Crystal record: In2Al5As6Bi (R3m)

In2Al5As6Bi was built from In2Al5As6Sb (R3m; itself made from AlAs by substitution) by replacing Sb by Bi.

We optimised the atoms and lattice with plane-wave r2SCAN in VASP, keeping the symmetry. For comparison we relaxed it with PBEsol (VASP) and the machine-learned potential MACE-MPA-0.

Computing times, on virtual CPUs of a shared Intel Xeon server
Method | k-points | One run
r2SCAN (VASP) | 8×8×8 | 2.9 min on 12 CPUs
PBEsol (VASP) | 8×8×8 | 3 min on 6 CPUs
TPSS (VASP) | 8×8×8 | 25 min on 6 CPUs
SCAN+rVV10 (VASP) | 8×8×8 | 11 min on 6 CPUs
HSE06 (VASP) | 5×5×5 | 80 min on 16 CPUs
MACE-MPA-0 | n/a | under 1 s on 1 CPU
One run is the wall time to compute the 14-atom cell from scratch, at fixed geometry with those k-points, plus any analysis of its bands, orbitals and charges, which differs between methods.

The density of states is a broadened average over interpolated bands, and can be 20% or more from the value at the Fermi level itself.

Property | r2SCAN | PBEsol | MACE-MPA-0
Formation energy (eV/atom) | −0.429 | −0.255 | −0.304
Volume per atom (Å³) | 25.49 | 25.40 | 25.88
Bulk modulus (GPa) | n/a | n/a | 62
Density of states within 0.4 eV of E_F (states/eV per atom) | 0.10 | 0.13 | n/a

It has no band gap in r2SCAN.

At 0 K, MACE-MPA-0 finds a vibration that is very soft or unstable.

The crystal is trigonal (R3m). Its primitive cell in fractional coordinates:
a, b, c = 4.141, 4.141, 24.147 Å; α, β, γ = 94.92°, 94.92°, 60°
Al 0.9995 0.9995 0.9985
Al 0.2881 0.2881 0.8643
Al 0.8599 0.8599 0.5798
Al 0.4222 0.4222 0.2665
Al 0.7108 0.7108 0.1325
As 0.3223 0.3223 0.9668
As 0.611 0.611 0.8329
As 0.8938 0.8938 0.6814
As 0.1829 0.1829 0.5485
As 0.7452 0.7452 0.2355
As 0.0337 0.0337 0.101
In 0.5743 0.5743 0.7229
In 0.1464 0.1464 0.4393
Bi 0.4601 0.4601 0.3802